Relaxed structures: Na2Cu2ZrS4

Films of Na2Cu2ZrS4 with (001) faces were cut to different thicknesses. Each has the bulk's composition, and bare surfaces. The in-plane lattice was held at the bulk's, and all atoms relaxed.

Na2Cu2ZrS4 (C2/m), relaxed in HSE06 (VASP):
{"group": "C2/m", "cell": {"a": 13.732, "b": 3.74, "c": 7.075, "beta": 112.59}, "sites": [["Cu", "4i", 0.1791, 0.5, 0.9859], ["Na", "4i", 0.1403, 0, 0.5605], ["S", "4i", 0.0084, 0.5, 0.7534], ["S", "4i", 0.2028, 0, 0.1997], ["Zr", "2a", 0, 0, 0]]}

Na2Cu2ZrS4 (C2/m), relaxed in PBEsol (GPAW):
{"group": "C2/m", "cell": {"a": 13.53, "b": 3.687, "c": 6.984, "beta": 111.49}, "sites": [["Cu", "4i", 0.1787, 0.5, 0.9878], ["Na", "4i", 0.1368, 0, 0.5622], ["S", "4i", 0.0111, 0.5, 0.7504], ["S", "4i", 0.2034, 0, 0.2018], ["Zr", "2a", 0, 0, 0]]}

Na2Cu2ZrS4 (C2/m), relaxed in r2SCAN (VASP):
{"group": "C2/m", "cell": {"a": 13.663, "b": 3.727, "c": 7.052, "beta": 112.44}, "sites": [["Cu", "4i", 0.18, 0.5, 0.989], ["Na", "4i", 0.1379, 0, 0.5605], ["S", "4i", 0.0109, 0.5, 0.7526], ["S", "4i", 0.2045, 0, 0.2016], ["Zr", "2a", 0, 0, 0]]}

The (001) surface of Na2Cu2ZrS4 (C2/m), 6.5 Å film, relaxed in HSE06 (VASP):
9
Lattice="3.7405 0 0 -1.8702 6.8668 0 0 0 18.6937" pbc="T T F"
Na 0 0.231 6.957
S 0 5.078 7.727
S 1.87 2.031 8.017
Zr 1.87 4.28 9.347
Cu 0 6.749 9.298
Cu 0 1.811 9.396
S 1.87 6.529 10.677
S 0 3.482 10.966
Na 1.87 1.462 11.737

The (001) surface of Na2Cu2ZrS4 (C2/m), 6.5 Å film, relaxed in PBEsol (GPAW):
9
Lattice="3.6866 0 0 -1.8433 6.7647 0 0 0 18.6937" pbc="T T F"
Na 0 0.206 6.926
S 0 5.007 7.712
S 1.843 1.982 8.013
Zr 1.843 4.216 9.347
Cu 0 6.642 9.293
Cu 0 1.791 9.401
S 1.843 6.451 10.681
S 0 3.426 10.981
Na 1.843 1.463 11.768

The (001) surface of Na2Cu2ZrS4 (C2/m), 6.5 Å film, relaxed in r2SCAN (VASP):
9
Lattice="3.7268 0 0 -1.8634 6.8315 0 0 0 18.6937" pbc="T T F"
Na 0 0.229 6.935
S 0 5.082 7.722
S 1.863 2 8.015
Zr 1.863 4.258 9.347
Cu 0 6.721 9.304
Cu 0 1.795 9.389
S 1.863 6.516 10.679
S 0 3.434 10.972
Na 1.863 1.456 11.759

The (001) surface of Na2Cu2ZrS4 (C2/m), 13.0 Å film, relaxed in HSE06 (VASP):
18
Lattice="3.7405 0 0 -1.8702 6.8668 0 0 0 25.1956" pbc="T T F"
Na 0 0.297 6.95
S 0 5.154 7.68
S 1.87 2.056 8.039
Zr 1.87 4.301 9.273
Cu 0 6.795 9.317
Cu 0 1.823 9.475
S 1.87 6.552 10.661
S 0 3.576 10.913
Na 1.87 1.21 12.226
Na 1.87 4.764 12.97
S 0 2.398 14.283
S 0 6.288 14.535
Cu 0 4.151 15.721
Zr 1.87 1.672 15.923
Cu 1.87 6.045 15.879
S 1.87 3.917 17.157
S 0 0.819 17.515
Na 0 5.676 18.245

The (001) surface of Na2Cu2ZrS4 (C2/m), 13.0 Å film, relaxed in PBEsol (GPAW):
18
Lattice="3.6866 0 0 -1.8433 6.7647 0 0 0 25.1956" pbc="T T F"
Na 0 0.217 6.936
S 0 5.026 7.695
S 1.843 1.956 8.059
Zr 1.843 4.201 9.316
Cu 0 6.634 9.327
Cu 0 1.757 9.477
S 1.843 6.428 10.691
S 0 3.453 10.958
Na 1.843 1.248 12.201
Na 1.843 4.636 12.995
S 0 2.432 14.238
S 0 6.221 14.505
Cu 0 4.127 15.719
Zr 1.843 1.683 15.88
Cu 1.843 6.016 15.869
S 1.843 3.929 17.136
S 0 0.859 17.5
Na 0 5.668 18.259

The (001) surface of Na2Cu2ZrS4 (C2/m), 13.0 Å film, relaxed in r2SCAN (VASP):
18
Lattice="3.7268 0 0 -1.8634 6.8315 0 0 0 25.1956" pbc="T T F"
Na 0 0.264 6.952
S 0 5.132 7.697
S 1.863 2.004 8.06
Zr 1.863 4.264 9.299
Cu 0 6.742 9.342
Cu 0 1.787 9.482
S 1.863 6.519 10.689
S 0 3.506 10.94
Na 1.863 1.239 12.222
Na 1.863 4.704 12.974
S 0 2.437 14.255
S 0 6.256 14.507
Cu 0 4.156 15.714
Zr 1.863 1.679 15.897
Cu 1.863 6.032 15.854
S 1.863 3.938 17.136
S 0 0.81 17.498
Na 0 5.678 18.244

The (001) surface of Na2Cu2ZrS4 (C2/m), 19.5 Å film, relaxed in HSE06 (VASP):
27
Lattice="3.7405 0 0 -1.8702 6.8668 0 0 0 31.6974" pbc="T T F"
Na 0 0.309 6.905
S 0 5.168 7.638
S 1.87 2.066 7.998
Zr 1.87 4.308 9.228
Cu 0 6.803 9.282
Cu 0 1.83 9.437
S 1.87 6.563 10.626
S 0 3.591 10.867
Na 1.87 1.24 12.179
Na 1.87 4.792 12.956
S 0 2.477 14.233
S 0 6.315 14.547
Zr 1.87 1.693 15.849
Cu 0 4.188 15.757
Cu 1.87 6.065 15.94
S 1.87 3.938 17.151
S 0 0.91 17.465
Na 0 5.461 18.741
Na 1.87 2.146 19.519
S 1.87 6.662 20.831
S 0 3.691 21.071
Cu 0 1.557 22.261
Cu 1.87 3.45 22.416
Zr 0 5.945 22.47
S 1.87 1.321 23.7
S 1.87 5.086 24.059
Na 0 3.077 24.792

The (001) surface of Na2Cu2ZrS4 (C2/m), 19.5 Å film, relaxed in PBEsol (GPAW):
27
Lattice="3.6866 0 0 -1.8433 6.7647 0 0 0 31.6974" pbc="T T F"
Na 0 0.225 6.934
S 0 5.037 7.694
S 1.843 1.963 8.059
Zr 1.843 4.208 9.314
Cu 0 6.642 9.328
Cu 0 1.764 9.476
S 1.843 6.436 10.693
S 0 3.463 10.952
Na 1.843 1.249 12.204
Na 1.843 4.635 13.004
S 0 2.456 14.221
S 0 6.197 14.542
Zr 1.843 1.668 15.849
Cu 0 4.115 15.766
Cu 1.843 5.986 15.931
S 1.843 3.904 17.155
S 0 0.881 17.477
Na 0 5.466 18.694
Na 1.843 2.087 19.493
S 1.843 6.638 20.746
S 0 3.665 21.004
Cu 0 1.573 22.221
Cu 1.843 3.458 22.369
Zr 0 5.893 22.383
S 1.843 1.373 23.639
S 1.843 5.064 24.004
Na 0 3.111 24.764

The (001) surface of Na2Cu2ZrS4 (C2/m), 19.5 Å film, relaxed in r2SCAN (VASP):
27
Lattice="3.7268 0 0 -1.8634 6.8315 0 0 0 31.6974" pbc="T T F"
Na 0 0.266 6.955
S 0 5.136 7.7
S 1.863 2.004 8.064
Zr 1.863 4.265 9.301
Cu 0 6.743 9.345
Cu 0 1.786 9.484
S 1.863 6.52 10.696
S 0 3.51 10.937
Na 1.863 1.244 12.221
Na 1.863 4.712 12.987
S 0 2.493 14.231
S 0 6.26 14.543
Zr 1.863 1.685 15.849
Cu 0 4.17 15.766
Cu 1.863 6.031 15.931
S 1.863 3.941 17.155
S 0 0.877 17.466
Na 0 5.489 18.71
Na 1.863 2.125 19.476
S 1.863 6.691 20.76
S 0 3.68 21.001
Cu 0 1.583 22.213
Cu 1.863 3.458 22.352
Zr 0 5.935 22.396
S 1.863 1.365 23.634
S 1.863 5.064 23.998
Na 0 3.103 24.742
